Relaxed structures: IrCoCuAl3

One point defect at a time was put into IrCoCuAl3: Co-on-Al antisite (next to 6 Al, 4 Co and 4 Ir); Cu vacancy. The perfect cell has 24 atoms. Its lattice was held, and the atoms relaxed.

IrCoCuAl3 (P4mm), spin-polarized, relaxed in r2SCAN (VASP):
{"group": "P4mm", "cell": {"a": 2.926, "c": 8.836}, "sites": [["Al", "1a", 0, 0, 0.0146], ["Al", "1a", 0, 0, 0.322], ["Al", "1a", 0, 0, 0.6646], ["Co", "1b", 0.5, 0.5, 0.1701], ["Cu", "1b", 0.5, 0.5, 0.4917], ["Ir", "1b", 0.5, 0.5, 0.8371]]}

IrCoCuAl3 (P4mm), spin-polarized, relaxed in PBEsol (VASP):
{"group": "P4mm", "cell": {"a": 2.916, "c": 8.854}, "sites": [["Al", "1a", 0, 0, 0.0144], ["Al", "1a", 0, 0, 0.3223], ["Al", "1a", 0, 0, 0.6642], ["Co", "1b", 0.5, 0.5, 0.17], ["Cu", "1b", 0.5, 0.5, 0.4917], ["Ir", "1b", 0.5, 0.5, 0.8375]]}

A neutral Co-on-Al antisite (next to 6 Al, 4 Co and 4 Ir) in IrCoCuAl3 (P4mm), 24-atom cell, spin-polarized, relaxed in r2SCAN (VASP):
{"group": "I4mm", "cell": {"a": 5.852, "c": 17.671}, "sites": [["Al", "2a", 0, 0, 0.1676], ["Al", "2a", 0, 0, 0.339], ["Al", "2a", 0, 0, 0.4942], ["Al", "2a", 0, 0, 0.6655], ["Al", "2a", 0, 0, 0.8403], ["Al", "4b", 0, 0.5, 0.1673], ["Al", "4b", 0, 0.5, 0.3387], ["Al", "4b", 0, 0.5, 0.4944], ["Co", "2a", 0, 0, 0.9857], ["Co", "8c", 0.2499, 0.2499, 0.9155], ["Cu", "8c", 0.2483, 0.2483, 0.7541], ["Ir", "8c", 0.2483, 0.2483, 0.082]]}

A neutral Co-on-Al antisite (next to 6 Al, 4 Co and 4 Ir) in IrCoCuAl3 (P4mm), 24-atom cell, spin-polarized, relaxed in PBEsol (VASP):
{"group": "I4mm", "cell": {"a": 5.831, "c": 17.707}, "sites": [["Al", "2a", 0, 0, 0.1682], ["Al", "2a", 0, 0, 0.3384], ["Al", "2a", 0, 0, 0.4941], ["Al", "2a", 0, 0, 0.6651], ["Al", "2a", 0, 0, 0.8424], ["Al", "4b", 0, 0.5, 0.1671], ["Al", "4b", 0, 0.5, 0.339], ["Al", "4b", 0, 0.5, 0.4937], ["Co", "2a", 0, 0, 0.9886], ["Co", "8c", 0.2494, 0.2494, 0.4155], ["Cu", "8c", 0.2464, 0.2464, 0.7542], ["Ir", "8c", 0.2475, 0.2475, 0.0811]]}

A neutral Cu vacancy in IrCoCuAl3 (P4mm), 24-atom cell, spin-polarized, relaxed in r2SCAN (VASP):
{"group": "I4mm", "cell": {"a": 5.852, "c": 17.671}, "sites": [["Al", "8c", 0.2429, 0.2429, 0.587], ["Al", "8c", 0.2447, 0.2447, 0.4193], ["Al", "8c", 0.2498, 0.2498, 0.2429], ["Co", "2a", 0, 0, 0.1623], ["Co", "2a", 0, 0, 0.6675], ["Co", "4b", 0, 0.5, 0.1638], ["Cu", "2a", 0, 0, 0.0044], ["Cu", "4b", 0, 0.5, 0.004], ["Ir", "2a", 0, 0, 0.3309], ["Ir", "2a", 0, 0, 0.834], ["Ir", "4b", 0, 0.5, 0.3323]]}

A neutral Cu vacancy in IrCoCuAl3 (P4mm), 24-atom cell, spin-polarized, relaxed in PBEsol (VASP):
{"group": "I4mm", "cell": {"a": 5.831, "c": 17.707}, "sites": [["Al", "8c", 0.2428, 0.2428, 0.5866], ["Al", "8c", 0.2446, 0.2446, 0.4197], ["Al", "8c", 0.2499, 0.2499, 0.243], ["Co", "2a", 0, 0, 0.1624], ["Co", "2a", 0, 0, 0.6674], ["Co", "4b", 0, 0.5, 0.1638], ["Cu", "2a", 0, 0, 0.0046], ["Cu", "4b", 0, 0.5, 0.0041], ["Ir", "2a", 0, 0, 0.3307], ["Ir", "2a", 0, 0, 0.8338], ["Ir", "4b", 0, 0.5, 0.332]]}
